Relaxed structures: V2O5

Films of V2O5 with (010) faces were cut to different thicknesses. Each has the bulk's composition, and bare surfaces. The in-plane lattice was held at the bulk's, and all atoms relaxed.

The (010) surface of V2O5 (Pmmn), 5.8 Å film, relaxed in PBEsol (Quantum ESPRESSO):
7
Lattice="3.5404 0 0 0 4.3333 0 0 0 17.2195" pbc="T T F"
O 1.593 0.048 6.418
O 3.363 2.028 6.772
V 3.363 0.44 6.882
O 3.363 0.128 8.61
V 3.363 0.44 10.337
O 3.363 2.028 10.447
O 1.593 0.048 10.801

The (010) surface of V2O5 (Pmmn), 11.6 Å film, relaxed in PBEsol (Quantum ESPRESSO):
14
Lattice="3.5404 0 0 0 4.3333 0 0 0 23.038" pbc="T T F"
O 1.593 4.194 6.461
O 3.363 1.851 6.744
V 3.363 0.267 6.9
O 3.363 4.332 8.636
V 3.363 0.473 10.344
O 3.363 2.055 10.306
O 1.593 0.02 10.738
O 3.363 4.314 12.3
O 1.593 2.278 12.732
V 1.593 3.86 12.694
O 1.593 0.002 14.402
V 1.593 4.066 16.138
O 1.593 2.482 16.294
O 3.363 0.139 16.577

The (010) surface of V2O5 (Pmmn), 17.5 Å film, relaxed in PBEsol (Quantum ESPRESSO):
21
Lattice="3.5404 0 0 0 4.3333 0 0 0 28.8565" pbc="T T F"
O 1.593 4.262 6.484
O 3.363 1.918 6.773
V 3.363 0.334 6.925
O 3.363 0.061 8.66
O 3.363 2.114 10.331
V 3.363 0.532 10.369
O 1.593 0.079 10.759
O 3.363 0.033 12.33
O 1.593 2.324 12.737
V 1.593 3.907 12.714
O 1.593 0.03 14.428
O 1.593 2.324 16.12
V 1.593 3.907 16.143
O 3.363 0.033 16.527
O 1.593 0.079 18.098
V 3.363 0.532 18.488
O 3.363 2.114 18.526
O 3.363 0.061 20.197
V 3.363 0.334 21.932
O 3.363 1.918 22.084
O 1.593 4.262 22.372
